Relaxed structures: Hg3Zn3SeTe5

One point defect at a time was put into Hg3Zn3SeTe5: Hg-on-Zn antisite (site 2 of 3); Hg vacancy (site 2 of 3). The perfect cell has 24 atoms. Its lattice was held, and the atoms relaxed.

Hg3Zn3SeTe5 (Pm), relaxed in vdW-DF2 (VASP):
{"group": "Pm", "cell": {"a": 6.569, "b": 4.623, "c": 13.915, "beta": 90.12}, "sites": [["Hg", "1a", 0.9893, 0, 0.6757], ["Hg", "1b", 0.4995, 0.5, 0.496], ["Hg", "1b", 0.5174, 0.5, 0.1624], ["Se", "1a", 0.7769, 0, 0.163], ["Te", "1a", 0.7291, 0, 0.8507], ["Te", "1a", 0.7756, 0, 0.4856], ["Te", "1b", 0.229, 0.5, 0.9968], ["Te", "1b", 0.2292, 0.5, 0.325], ["Te", "1b", 0.27, 0.5, 0.6777], ["Zn", "1a", 0.9923, 0, 0.0086], ["Zn", "1a", 0.9977, 0, 0.315], ["Zn", "1b", 0.494, 0.5, 0.8435]]}

Hg3Zn3SeTe5 (Pm), relaxed in r2SCAN+D3(BJ)-ATM+SOC (our DFT code):
{"group": "Pm", "cell": {"a": 6.232, "b": 4.404, "c": 13.209, "beta": 90.1}, "sites": [["Hg", "1a", 0.989, 0, 0.6745], ["Hg", "1b", 0.4964, 0.5, 0.496], ["Hg", "1b", 0.5216, 0.5, 0.162], ["Se", "1a", 0.7734, 0, 0.1637], ["Te", "1a", 0.7319, 0, 0.8493], ["Te", "1a", 0.7714, 0, 0.4872], ["Te", "1b", 0.2315, 0.5, 0.998], ["Te", "1b", 0.2321, 0.5, 0.3243], ["Te", "1b", 0.2664, 0.5, 0.6765], ["Zn", "1a", 0.9932, 0, 0.009], ["Zn", "1a", 0.9974, 0, 0.3171], ["Zn", "1b", 0.4956, 0.5, 0.8425]]}

A neutral Hg-on-Zn antisite (site 2 of 3) in Hg3Zn3SeTe5 (Pm), 24-atom cell, relaxed in r2SCAN (our DFT code):
24
Lattice="-6.2707 4.4296 0.005 6.2707 4.4296 -0.005 0.0105 4.4296 -13.2926" pbc="T T T"
Zn -0.048 8.859 -13.27
Zn -0.039 4.43 -13.152
Se -1.45 8.859 -11.273
Hg -2.983 6.644 -11.211
Hg 3.288 6.644 -11.216
Se 4.857 8.859 -11.117
Zn -0.019 4.43 -9.092
Te 1.574 6.52 -8.986
Te -4.697 6.769 -8.981
Hg 0.051 8.859 -9.045
Te -1.444 4.43 -6.854
Hg 3.123 6.638 -6.645
Hg -3.147 6.651 -6.64
Te -1.438 8.859 -6.644
Hg -0.083 4.43 -4.385
Te -4.614 6.648 -4.269
Te 1.656 6.641 -4.274
Hg -0.06 8.859 -4.181
Te -1.704 4.43 -2.063
Zn -3.177 6.638 -2.085
Zn 3.094 6.65 -2.09
Te 4.546 4.43 -1.933
Te 1.419 2.216 -0.053
Te 1.419 6.643 -0.053

A neutral Hg-on-Zn antisite (site 2 of 3) in Hg3Zn3SeTe5 (Pm), 24-atom cell, relaxed in PBEsol (our DFT code):
24
Lattice="-6.2216 4.3919 0.0035 6.2216 4.3919 -0.0035 0.0075 4.3919 -13.1864" pbc="T T T"
Zn -0.045 8.784 -13.165
Zn -0.04 4.392 -13.05
Se -1.446 8.784 -11.179
Hg -2.958 6.587 -11.12
Hg 3.264 6.588 -11.123
Se 4.806 8.784 -11.028
Zn -0.028 4.392 -9.016
Hg 0.041 8.784 -8.976
Te 1.558 6.466 -8.913
Te -4.663 6.71 -8.909
Te -1.432 4.392 -6.787
Hg -3.129 6.591 -6.592
Hg 3.093 6.585 -6.596
Te -1.433 8.784 -6.595
Hg -0.074 4.392 -4.343
Te -4.579 6.589 -4.237
Te 1.643 6.587 -4.24
Hg -0.063 8.784 -4.162
Zn -3.149 6.582 -2.066
Zn 3.073 6.593 -2.07
Te -1.687 4.392 -2.049
Te 4.516 4.392 -1.923
Te 1.411 2.197 -0.049
Te 1.411 6.587 -0.049

A neutral Hg-on-Zn antisite (site 2 of 3) in Hg3Zn3SeTe5 (Pm), 24-atom cell, relaxed in vdW-DF2 (VASP):
24
Lattice="-6.5695 4.6234 0.007 6.5695 4.6234 -0.007 0.0148 4.6234 -13.9153" pbc="T T T"
Zn -0.061 9.247 -13.907
Zn -0.044 4.623 -13.774
Se -1.512 9.247 -11.828
Hg -3.147 6.937 -11.729
Hg 3.422 6.933 -11.736
Se 5.106 9.247 -11.647
Zn -0.012 4.623 -9.546
Hg 0.082 9.247 -9.512
Te 1.655 6.79 -9.388
Te -4.915 7.08 -9.381
Te -1.489 4.623 -7.197
Te -1.473 9.247 -6.969
Hg -3.267 6.948 -6.929
Hg 3.302 6.922 -6.936
Hg -0.083 4.623 -4.589
Te -4.824 6.933 -4.453
Te 1.746 6.937 -4.46
Hg -0.081 9.247 -4.361
Te -1.799 4.623 -2.157
Zn -3.343 6.925 -2.17
Zn 3.226 6.945 -2.177
Te 4.744 4.623 -2.009
Te 1.472 2.315 -0.066
Te 1.472 6.932 -0.066

A neutral Hg-on-Zn antisite (site 2 of 3) in Hg3Zn3SeTe5 (Pm), 24-atom cell, relaxed in r2SCAN+D3(BJ)-ATM+SOC (our DFT code):
24
Lattice="-6.2315 4.4044 0.0054 6.2315 4.4044 -0.0054 0.0114 4.4044 -13.2088" pbc="T T T"
Zn -0.043 8.809 -13.18
Zn -0.036 4.404 -13.067
Se -1.445 8.809 -11.192
Hg -2.96 6.607 -11.138
Hg 3.272 6.607 -11.143
Se 4.818 8.809 -11.046
Zn -0.021 4.404 -9.031
Hg 0.051 8.809 -8.982
Te 1.566 6.487 -8.93
Te -4.665 6.727 -8.925
Te -1.438 4.404 -6.802
Hg -3.129 6.611 -6.601
Hg 3.102 6.602 -6.606
Te -1.434 8.809 -6.605
Hg -0.082 4.404 -4.355
Te 1.642 6.603 -4.255
Te -4.59 6.61 -4.249
Hg -0.059 8.809 -4.164
Te -1.688 4.404 -2.052
Zn -3.154 6.601 -2.076
Zn 3.077 6.612 -2.081
Te 4.524 4.404 -1.929
Te 1.415 2.203 -0.048
Te 1.415 6.606 -0.048

A neutral Hg vacancy (site 2 of 3) in Hg3Zn3SeTe5 (Pm), 24-atom cell, relaxed in r2SCAN (our DFT code):
23
Lattice="-6.2707 4.4296 0.005 6.2707 4.4296 -0.005 0.0105 4.4296 -13.2926" pbc="T T T"
Te 1.478 6.644 -13.288
Zn -0.064 8.856 -13.173
Zn 6.207 8.862 -13.178
Hg -2.996 6.644 -11.106
Se 4.864 8.843 -11.089
Se -1.406 8.875 -11.084
Hg 3.117 6.644 -10.927
Zn -0.013 4.499 -9.022
Zn -0.013 8.79 -9.022
Te -4.812 6.644 -8.922
Te 1.523 6.644 -8.645
Te -1.556 4.216 -6.826
Te -1.556 9.073 -6.826
Hg -2.974 6.644 -6.684
Te 1.854 6.644 -4.573
Hg -0.029 4.551 -4.465
Hg -0.029 8.738 -4.465
Te -4.585 6.644 -4.312
Zn 3.013 6.644 -2.22
Te -1.656 4.418 -2.064
Te 4.615 4.441 -2.069
Zn -3.153 6.644 -2.089
Te 1.46 6.644 -0.058

A neutral Hg vacancy (site 2 of 3) in Hg3Zn3SeTe5 (Pm), 24-atom cell, relaxed in PBEsol (our DFT code):
23
Lattice="-6.2216 4.3919 0.0035 6.2216 4.3919 -0.0035 0.0075 4.3919 -13.1864" pbc="T T T"
Te 1.472 6.588 -13.166
Zn -0.065 8.781 -13.067
Zn 6.156 8.786 -13.07
Hg -2.982 6.588 -11.027
Se -1.406 8.799 -10.986
Se 4.816 8.768 -10.99
Hg 3.101 6.588 -10.825
Zn -0.018 4.465 -8.927
Zn -0.018 8.711 -8.927
Te -4.778 6.588 -8.847
Te 1.528 6.588 -8.536
Te -1.575 4.146 -6.761
Te -1.575 9.03 -6.761
Hg -2.954 6.588 -6.636
Te 1.854 6.588 -4.594
Hg -0.024 4.509 -4.437
Hg -0.024 8.667 -4.437
Te -4.549 6.588 -4.282
Zn 2.99 6.588 -2.236
Te -1.635 4.378 -2.059
Te 4.587 4.406 -2.063
Zn -3.126 6.588 -2.069
Te 1.455 6.588 -0.072

A neutral Hg vacancy (site 2 of 3) in Hg3Zn3SeTe5 (Pm), 24-atom cell, relaxed in vdW-DF2 (VASP):
23
Lattice="-6.5695 4.6234 0.007 6.5695 4.6234 -0.007 0.0148 4.6234 -13.9153" pbc="T T T"
Zn -0.065 9.24 -13.789
Zn 6.504 9.253 -13.796
Hg -3.156 6.935 -11.633
Se 5.126 9.233 -11.608
Se -1.444 9.261 -11.601
Hg 3.249 6.935 -11.425
Zn -0.009 4.71 -9.44
Zn -0.009 9.16 -9.44
Te -5.048 6.935 -9.337
Te 1.6 6.935 -9.013
Te -1.642 4.356 -7.164
Te -1.642 9.514 -7.164
Hg -3.108 6.935 -6.997
Te 1.981 6.935 -4.812
Hg -0.034 4.757 -4.683
Hg -0.034 9.113 -4.683
Te -4.776 6.935 -4.492
Zn 3.139 6.935 -2.343
Te 4.829 4.637 -2.151
Zn -3.295 6.935 -2.172
Te -1.74 4.61 -2.144
Te 1.518 6.935 -0.086
Te 1.534 2.312 0

A neutral Hg vacancy (site 2 of 3) in Hg3Zn3SeTe5 (Pm), 24-atom cell, relaxed in r2SCAN+D3(BJ)-ATM+SOC (our DFT code):
23
Lattice="-6.2315 4.4044 0.0054 6.2315 4.4044 -0.0054 0.0114 4.4044 -13.2088" pbc="T T T"
Te 1.48 6.607 -13.193
Zn -0.058 8.806 -13.084
Zn 6.174 8.812 -13.089
Hg -2.974 6.607 -11.033
Se -1.403 8.823 -11.008
Se 4.829 8.795 -11.014
Hg 3.12 6.607 -10.855
Zn -0.015 4.481 -8.942
Te -4.783 6.607 -8.87
Zn -0.015 8.733 -8.942
Te 1.527 6.607 -8.586
Te -1.577 4.178 -6.774
Te -1.577 9.035 -6.774
Hg -2.953 6.607 -6.649
Te 1.837 6.607 -4.563
Hg -0.03 4.526 -4.454
Hg -0.03 8.687 -4.454
Te -4.569 6.607 -4.291
Zn 3.009 6.607 -2.218
Te -1.635 4.394 -2.059
Te 4.596 4.415 -2.064
Zn -3.129 6.607 -2.081
Te 1.459 6.607 -0.059
